ZrWS2Se2 (Pm)

ZrWS2Se2 was derived from NbWS2Se2 (Pm; itself made from WS2 by substitution) by replacing Nb by Zr.

How was it computed?
The geometry is from PBE+D3(BJ) (VASP, 450 eV cutoff) under symmetry constraints.

Computing times, on virtual CPUs of a shared server
Method | k-points | One run
PBE+D3(BJ) (VASP) | 6×10×3 | 3.3 min on 4 CPUs
One run is the wall time to compute the 12-atom cell from scratch, at fixed geometry with those k-points, plus any analysis of its bands, orbitals and charges, which differs between methods.

The density of states is a broadened average over interpolated bands, and can be 20% or more from the value at the Fermi level itself. The formation energy's elemental references include the S8 molecule.

What does the calculation predict?
Property | PBE+D3(BJ)
Formation energy (eV/atom) | −0.941
Volume per atom (Å³) | 20.66
Density of states within 0.4 eV of E_F (states/eV per atom) | 0.24

It has no band gap in PBE+D3(BJ), and the states at the Fermi level are mainly Zr d, Se p and W d.

Where are the atoms?
data_ZrWS2Se2
_symmetry_space_group_name_H-M 'Pm'
_symmetry_Int_Tables_number 6
_cell_length_a 5.858
_cell_length_b 3.389
_cell_length_c 12.489
_cell_angle_alpha 90
_cell_angle_beta 90.01
_cell_angle_gamma 90
loop_
_atom_site_label
_atom_site_fract_x
_atom_site_fract_y
_atom_site_fract_z
S1 0.3322 0 0.3757
S2 0.3329 0 0.1348
S3 0.8333 0.5 0.3727
S4 0.6625 0 0.6153
Se1 0.1624 0.5 0.889
Se2 0.1729 0.5 0.6047
Se3 0.6723 0 0.8872
Se4 0.8327 0.5 0.1222
Zr1 0.3349 0 0.7512
Zr2 0.8315 0.5 0.7371
W1 0.1705 0.5 0.2549
W2 0.6619 0 0.2552